Relaxed structures: HgAsNI2

Hydrostatic pressure was applied to HgAsNI2. The atoms and the lattice relaxed at each pressure.

HgAsNI2 (Amm2), at 1.5 GPa, relaxed in rev-vdW-DF2 (Quantum ESPRESSO):
{"group": "Amm2", "cell": {"a": 3.926, "b": 10.369, "c": 7.181}, "sites": [["As", "2a", 0, 0, 0.5651], ["Hg", "2a", 0, 0, 0.0915], ["I", "4e", 0.5, 0.1838, 0.2741], ["N", "2a", 0, 0, 0.7953]]}

HgAsNI2 (Amm2), at 3 GPa, relaxed in rev-vdW-DF2 (Quantum ESPRESSO):
{"group": "Amm2", "cell": {"a": 3.858, "b": 9.997, "c": 7.117}, "sites": [["As", "2a", 0, 0, 0.5592], ["Hg", "2a", 0, 0, 0.0875], ["I", "4e", 0.5, 0.1891, 0.2808], ["N", "2a", 0, 0, 0.7917]]}

HgAsNI2 (Amm2), at 6 GPa, relaxed in rev-vdW-DF2 (Quantum ESPRESSO):
{"group": "Amm2", "cell": {"a": 3.761, "b": 9.537, "c": 7.028}, "sites": [["As", "2a", 0, 0, 0.5515], ["Hg", "2a", 0, 0, 0.0835], ["I", "4e", 0.5, 0.1961, 0.2888], ["N", "2a", 0, 0, 0.7874]]}
